Tetragonal BaMnPSb from first principles

The starting structure is that of BaMnSb2 (I4/mmm), with half of the Sb replaced by P in one ordered arrangement.

PBEsol: plane-wave DFT (VASP), gave the structure
SevenNet-0: machine-learned potential, relaxed for itself
TPSS: meta-GGA DFT (VASP), at the PBEsol geometry

Computing times, on virtual CPUs of a shared server
Method | k-points | One run
PBEsol (VASP) | 8×8×8 | 3.1 min on 4 CPUs
TPSS (VASP) | 8×8×8 | 28 min on 12 CPUs
SevenNet-0 | n/a | under 1 s on 1 CPU
One run is the wall time to compute the 8-atom cell from scratch, at fixed geometry with those k-points, plus any analysis of its bands, orbitals and charges, which differs between methods.

The density of states is a broadened average over interpolated bands, and can be 20% or more from the value at the Fermi level itself. The orbitals' densities at the program's own Fermi level add up to more than the PBEsol density of states. Two such values in three are over 10% too low, and some by half. The formation energy's elemental references include antiferromagnetic fcc Mn and orthorhombic P. Bulk BaMnPSb was computed with one antiparallel order, which can lower its symmetry. At its relaxed geometry under PBEsol, the parallel order ends about 330 meV per magnetic atom higher, and no other order was tried.

data_BaMnPSb
_symmetry_space_group_name_H-M 'I4/mmm'
_symmetry_Int_Tables_number 139
_cell_length_a 4.159
_cell_length_b 4.159
_cell_length_c 23.018
_cell_angle_alpha 90
_cell_angle_beta 90
_cell_angle_gamma 90
loop_
_atom_site_label
_atom_site_fract_x
_atom_site_fract_y
_atom_site_fract_z
P1 0 0 0.3015
Mn1 0 0.5 0.25
Sb1 0 0.5 0
Ba1 0 0 0.1245

Property | PBEsol | SevenNet-0 | TPSS
Formation energy (eV/atom) | −0.688 | −0.655 | n/a
Volume per atom (Å³) | 24.89 | 25.70 | n/a
Density of states at E_F (states/eV per atom) | 0.40 | n/a | 0.33

It has no band gap in PBEsol, and the states at the Fermi level are mainly Mn d.

At 0 K, SevenNet-0 finds it unstable, with imaginary vibration in a supercell of 32 atoms (down to 34i cm⁻¹).